Crystal record: Ag2ZnGeSe3Te (Cm)

Ag2ZnGeSe3Te was derived from Ag2HgGeSe3Te (Cm) by replacing Hg by Zn.

Method
The geometry is from r2SCAN (VASP, 500 eV cutoff) under symmetry constraints. Single-point runs followed with the hybrid HSE06 (VASP). Values from PBEsol (GPAW) and the machine-learned potential PET-OMat-S follow a separate relaxation.

Computing times, on virtual CPUs of a shared Intel Xeon server
Method | k-points | One run
r2SCAN (VASP) | 5×5×4 | not given
r2SCAN (GPAW) | 5×5×4 | 5.7 min on 8 CPUs
PBEsol (GPAW) | 5×5×4 | 2.6 min on 2 CPUs
mBJ (VASP) | 5×5×4 | not given
HSE06 (VASP) | 3×3×3 | not given
HSEsol (VASP) | 3×3×3 | not given
PET-OMat-S | n/a | under 1 s on 1 CPU
One run is the wall time to compute the 8-atom cell from scratch, at fixed geometry with those k-points, plus any analysis of its bands, orbitals and charges, which differs between methods.

Spin-orbit coupling is left out of the properties listed below, though the crystal holds Te.

Structure
The crystal is monoclinic (Cm). Its primitive cell in POSCAR format:
Ag2ZnGeSe3Te
1.0
4.1176 -4.0225 -0.0101
4.1176 4.0225 -0.0101
-4.0649 0 6.3279
Ge Se Ag Te Zn
1 3 2 1 1
Direct
0.9809 0.9809 0.4834
0.8514 0.8514 0.7011
0.1193 0.6349 0.2588
0.6349 0.1193 0.2588
0.7704 0.2287 0.0009
0.2287 0.7704 0.0009
0.3565 0.3565 0.7315
0.4931 0.4931 0.4818

Zn has 3 Se at 2.48 to 2.51 and 1 Te at 2.66 Å; Ag has 3 Se at 2.63 to 2.64 and 1 Te at 2.77 Å; Ge has 3 Se at 2.39 to 2.41 and 1 Te at 2.60 Å.

Stability
At 0 K, PET-OMat-S finds no imaginary vibration in a supercell of 64 atoms.

Properties
Method | Band gap (eV) | Formation energy (eV/atom) | Volume per atom (Å³) | Bulk modulus (GPa)
r2SCAN | 0.00 | −0.317 | 26.16 | n/a
HSE06 | 0.55 | n/a | n/a | n/a
PBEsol | 0.00 | −0.214 | 25.50 | n/a
PET-OMat-S | n/a | −0.270 | 27.13 | 46

It has no band gap in r2SCAN.